Relaxed structures: HfPdAgAl

The Pd and Ag atoms of HfPdAgAl were arranged in different patterns on the sites that they share. All patterns used one cell of 16 atoms with 8 of these sites, and the atoms and the lattice relaxed.

HfPdAgAl (P42/mmc), relaxed in r2SCAN:
{"group": "P4_2/mmc", "cell": {"a": 4.622, "c": 6.337}, "sites": [["Ag", "2e", 0, 0, 0.25], ["Al", "2d", 0, 0.5, 0.5], ["Hf", "2c", 0, 0.5, 0], ["Pd", "2f", 0.5, 0.5, 0.25]]}

HfPdAgAl (P42/mmc), relaxed in PBEsol:
{"group": "P4_2/mmc", "cell": {"a": 4.601, "c": 6.293}, "sites": [["Ag", "2e", 0, 0, 0.25], ["Al", "2d", 0, 0.5, 0.5], ["Hf", "2c", 0, 0.5, 0], ["Pd", "2f", 0.5, 0.5, 0.25]]}

HfPdAgAl (P-42m), relaxed in PBEsol:
{"group": "P-42m", "cell": {"a": 6.338, "c": 6.634}, "sites": [["Ag", "1a", 0, 0, 0], ["Ag", "1b", 0.5, 0.5, 0.5], ["Ag", "2f", 0, 0.5, 0.5], ["Al", "4n", 0.2494, 0.2494, 0.7546], ["Hf", "4n", 0.2509, 0.2509, 0.2434], ["Pd", "1c", 0, 0, 0.5], ["Pd", "1d", 0.5, 0.5, 0], ["Pd", "2e", 0, 0.5, 0]]}

HfPdAgAl (P-43m), relaxed in PBEsol:
{"group": "P-43m", "cell": {"a": 6.439}, "sites": [["Ag", "1a", 0, 0, 0], ["Ag", "3d", 0, 0, 0.5], ["Al", "4e", 0.2528, 0.2528, 0.2528], ["Hf", "4e", 0.257, 0.257, 0.743], ["Pd", "1b", 0.5, 0.5, 0.5], ["Pd", "3c", 0, 0.5, 0.5]]}
